Relaxed structures: FeS2

The amount of P in FeS2 was varied, by putting it in place of one S atom in cells of 24 and 12 atoms. In each cell the atoms and the lattice relaxed.

P substituting for S in FeS2 (Pa-3), 6.25% P, spin-polarized, relaxed in PBEsol (GPAW):
{"group": "R3", "cell": {"a": 7.574, "c": 18.505}, "sites": [["Fe", "3a", 0, 0, 0.5002], ["Fe", "3a", 0, 0, 0.9999], ["Fe", "9b", 0.0019, 0.5013, 0.9999], ["Fe", "9b", 0.1676, 0.8322, 0.8337], ["P", "3a", 0, 0, 0.6911], ["S", "3a", 0, 0, 0.1908], ["S", "3a", 0, 0, 0.3086], ["S", "3a", 0, 0, 0.8081], ["S", "9b", 0.0083, 0.7536, 0.0638], ["S", "9b", 0.009, 0.7547, 0.5638], ["S", "9b", 0.0876, 0.4114, 0.1031], ["S", "9b", 0.0879, 0.412, 0.6029]]}

P substituting for S in FeS2 (Pa-3), 12.5% P, spin-polarized, relaxed in PBEsol (GPAW):
{"group": "R3", "cell": {"a": 7.593, "c": 9.257}, "sites": [["Fe", "3a", 0, 0, 0.9999], ["Fe", "9b", 0.0001, 0.4996, 0.9996], ["P", "3a", 0, 0, 0.6181], ["S", "3a", 0, 0, 0.3846], ["S", "9b", 0.0081, 0.2543, 0.8723], ["S", "9b", 0.0876, 0.676, 0.7939]]}
